Computed properties of TiMo2TaSe8 (Pmm2)

TiMo2TaSe8 was built from TiMo2TaS8 (Pmm2; itself made from MoS2 by substitution) by replacing S by Se.

Method
Structure relaxed by r2SCAN+rVV10 in our DFT code. Relaxed separately: rVV10 (our DFT code).

Computing times, on virtual CPUs of a shared Intel Xeon (Granite Rapids) server
Method | k-points | One run
r2SCAN+rVV10 (our DFT code) | 10×3×6 | 3.1 min on 4 CPUs
r2SCAN+rVV10 (VASP) | 10×3×6 | not given
rVV10 (our DFT code) | 10×3×6 | 2.6 min on 2 CPUs
One run is the wall time to compute the 12-atom cell from scratch, at fixed geometry with those k-points, plus any analysis of its bands, orbitals and charges, which differs between methods.

The density of states is a broadened average over interpolated bands, and can be 20% or more from the value at the Fermi level itself.

Structure
data_TiMo2TaSe8
_symmetry_space_group_name_H-M 'Pmm2'
_symmetry_Int_Tables_number 25
_cell_length_a 3.376
_cell_length_b 12.907
_cell_length_c 5.89
_cell_angle_alpha 90
_cell_angle_beta 90
_cell_angle_gamma 90
loop_
_atom_site_label
_atom_site_fract_x
_atom_site_fract_y
_atom_site_fract_z
Se1 0 0.1267 0.6682
Se2 0.5 0.3754 0.8317
Se3 0.5 0.1293 0.1621
Se4 0 0.3717 0.3344
Ti1 0.5 0.5 0.1825
Mo1 0 0.5 0.6623
Mo2 0.5 0 0.8345
Ta1 0 0 0.3277

Properties
Property | r2SCAN+rVV10 | rVV10
Formation energy (eV/atom) | −0.861 | −0.684
Volume per atom (Å³) | 21.39 | 22.04
Density of states within 0.4 eV of E_F (states/eV per atom) | 0.47 | 0.57

It has no band gap in r2SCAN+rVV10, and the states at the Fermi level are mainly Mo d and Se p. The tight-binding model GFN1-xTB disagrees on the volume per atom, giving 19.58 Å³.